Relaxed structures: AuTeH

One point defect at a time was put into AuTeH: H vacancy; Te vacancy; Au vacancy (2-fold site). The perfect cell has 36 atoms. Its lattice was held, and the atoms relaxed.

AuTeH (P-1), relaxed in rVV10:
{"group": "P-1", "cell": {"a": 4.118, "b": 6.586, "c": 6.672, "alpha": 118.94, "beta": 94.12, "gamma": 103.41}, "sites": [["Au", "1a", 0, 0, 0], ["Au", "1f", 0.5, 0, 0.5], ["H", "2i", 0.0445, 0.5601, 0.0557], ["Te", "2i", 0.3729, 0.7425, 0.7022]]}

A neutral H vacancy in AuTeH (P-1), 36-atom cell, relaxed in rVV10:
35
Lattice="-6.4106 -3.7563 -5.5546 8.0202 -6.3219 0.4292 -3.8388 0.1583 10.8724" pbc="T T T"
Au -1.133 -7.49 -4.828
Te -4.239 -4.842 -4.118
H -1.841 -6.998 -3.456
H -3.582 -2.07 -2.438
Te 1.992 -5.597 -1.285
Te -2.106 -5.485 -1.168
Au -6.096 -3.565 -0.114
Au -4.167 -6.747 0.141
Au 2.116 -3.331 0.063
Au -0.061 -6.649 0.2
Au -2.002 -3.264 0.221
Au 4.046 -6.435 0.34
Te -1.906 -0.97 1.505
Te -2.137 -7.731 1.672
Te 1.99 -7.663 1.679
H -4.922 -5.072 2.451
H -0.543 -4.8 2.523
H 2.588 -4.669 2.815
H -4.989 -5.26 3.179
H -0.421 -5.132 3.19
H 2.513 -4.941 3.514
Te -3.92 -2.175 4.125
Te 0.218 -2.054 4.115
Te 0.033 -8.813 4.332
Au -10.091 -3.558 5.312
Au -5.96 -3.537 5.395
Au -1.862 -3.32 5.464
Au 0.175 -6.548 5.652
Au 4.16 -6.256 5.92
Te -3.898 -4.801 6.638
Te 0.182 -4.288 6.983
H -3.27 -1.563 7.913
H 0.54 -7.944 8.169
H -3.135 -1.888 8.581
Te 2.335 -5.248 9.678

A neutral H vacancy in AuTeH (P-1), 36-atom cell, relaxed in r2SCAN+D3(BJ):
35
Lattice="-6.3723 -3.7823 -5.6821 7.7566 -6.0115 0.4484 -3.6657 0.1812 10.934" pbc="T T T"
Au -1.328 -7.287 -4.946
Te -4.264 -4.816 -4.297
H -1.992 -6.8 -3.577
H -3.383 -2.124 -2.529
Te 1.83 -5.446 -1.298
Te -2.19 -5.356 -1.193
Au -6.032 -3.551 -0.185
Au 2.021 -3.232 0.033
Au -4.207 -6.601 0.066
Au -0.18 -6.456 0.165
Au -2.03 -3.203 0.203
Au 3.848 -6.2 0.31
Te -1.883 -0.952 1.457
Te -2.215 -7.51 1.593
Te 1.842 -7.397 1.627
H -4.86 -4.917 2.441
H -0.641 -4.622 2.495
H 2.604 -4.478 2.898
H -4.808 -5.223 3.12
H -0.502 -4.965 3.145
H 2.473 -4.786 3.567
Te -3.874 -2.113 4.146
Te 0.19 -1.949 4.16
Te -0.108 -8.488 4.321
Au -9.913 -3.552 5.229
Au -5.87 -3.478 5.337
Au -1.844 -3.193 5.463
Au 0.095 -6.29 5.65
Au 3.988 -5.954 5.977
Te -3.84 -4.662 6.578
Te 0.15 -4.094 6.992
H -3.088 -1.48 7.946
H 0.626 -7.66 8.171
H -2.938 -1.812 8.6
Te 2.234 -4.965 9.768

A neutral Te vacancy in AuTeH (P-1), 36-atom cell, relaxed in rVV10:
35
Lattice="-6.4106 -3.7563 -5.5546 8.0202 -6.3219 0.4292 -3.8388 0.1583 10.8724" pbc="T T T"
Te -4.567 -4.79 -4.122
H -3.248 -1.945 -2.554
H 1.157 -8.584 -2.527
H 1.271 -8.931 -1.868
Te -2.259 -5.734 -1.384
Te 1.801 -5.572 -1.242
Au -2.341 -3.466 -0.041
Au -0.228 -6.855 0.092
Au -4.415 -6.602 0.091
Au -5.446 -4.078 0.139
Au 1.819 -3.301 0.097
Au 3.828 -6.565 0.288
Au 7.85 -6.246 0.4
Te -2.145 -1.236 1.35
Te 1.837 -8.033 1.472
Te -2.287 -7.845 1.585
H -0.823 -4.513 2.356
H -3.962 -5.116 2.633
H 2.09 -4.745 2.684
H -0.724 -4.717 3.077
H -3.915 -5.37 3.343
H 2.178 -5.072 3.358
Te -4.31 -2.223 4.025
Te -0.362 -8.56 4.382
Au -6.363 -3.393 5.421
Au -2.259 -3.106 5.509
Au -0.193 -6.222 5.61
Au -4.441 -6.599 5.733
Au 3.864 -6.316 5.81
Te -0.137 -3.888 6.877
Te -4.384 -4.333 7.047
H -3.005 -1.334 7.911
H 0.83 -7.772 8.08
H -2.909 -1.621 8.603
Te 1.959 -5.032 9.85

A neutral Au vacancy (2-fold site) in AuTeH (P-1), 36-atom cell, relaxed in rVV10:
{"group": "P-1", "cell": {"a": 9.277, "b": 10.221, "c": 11.531, "alpha": 103.3, "beta": 109.88, "gamma": 108.48}, "sites": [["Au", "1d", 0.5, 0, 0], ["Au", "2i", 0.0077, 0.2584, 0.2576], ["Au", "2i", 0.1545, 0.6711, 0.3337], ["Au", "2i", 0.1616, 0.1646, 0.8249], ["Au", "2i", 0.3376, 0.5852, 0.9174], ["Au", "2i", 0.3445, 0.0967, 0.42], ["H", "2i", 0.1218, 0.9063, 0.525], ["H", "2i", 0.1275, 0.9602, 0.5853], ["H", "2i", 0.1605, 0.3967, 0.0477], ["H", "2i", 0.1648, 0.442, 0.1116], ["H", "2i", 0.4704, 0.2576, 0.2045], ["H", "2i", 0.473, 0.2937, 0.2705], ["Te", "2i", 0.0977, 0.0375, 0.1757], ["Te", "2i", 0.1023, 0.5329, 0.6664], ["Te", "2i", 0.2344, 0.7987, 0.9912], ["Te", "2i", 0.2848, 0.3401, 0.4916], ["Te", "2i", 0.4219, 0.8654, 0.3373], ["Te", "2i", 0.4274, 0.3664, 0.8321]]}

A neutral Au vacancy (2-fold site) in AuTeH (P-1), 36-atom cell, relaxed in r2SCAN+D3(BJ):
{"group": "P-1", "cell": {"a": 9.338, "b": 9.824, "c": 11.406, "alpha": 112.37, "beta": 100.01, "gamma": 108.59}, "sites": [["Au", "1d", 0.5, 0, 0], ["Au", "2i", 0.079, 0.3268, 0.421], ["Au", "2i", 0.1789, 0.6645, 0.3344], ["Au", "2i", 0.2545, 0.0019, 0.2585], ["Au", "2i", 0.3372, 0.3393, 0.1743], ["Au", "2i", 0.4208, 0.669, 0.0841], ["H", "2i", 0.0558, 0.3337, 0.8901], ["H", "2i", 0.1104, 0.3453, 0.9528], ["H", "2i", 0.2067, 0.0197, 0.7226], ["H", "2i", 0.2616, 0.0368, 0.7875], ["H", "2i", 0.3989, 0.6312, 0.5326], ["H", "2i", 0.4471, 0.6272, 0.5898], ["Te", "2i", 0.0818, 0.5245, 0.6609], ["Te", "2i", 0.083, 0.1417, 0.1802], ["Te", "2i", 0.2207, 0.161, 0.4929], ["Te", "2i", 0.2464, 0.8104, 0.0118], ["Te", "2i", 0.4076, 0.4694, 0.8362], ["Te", "2i", 0.4342, 0.8648, 0.3324]]}
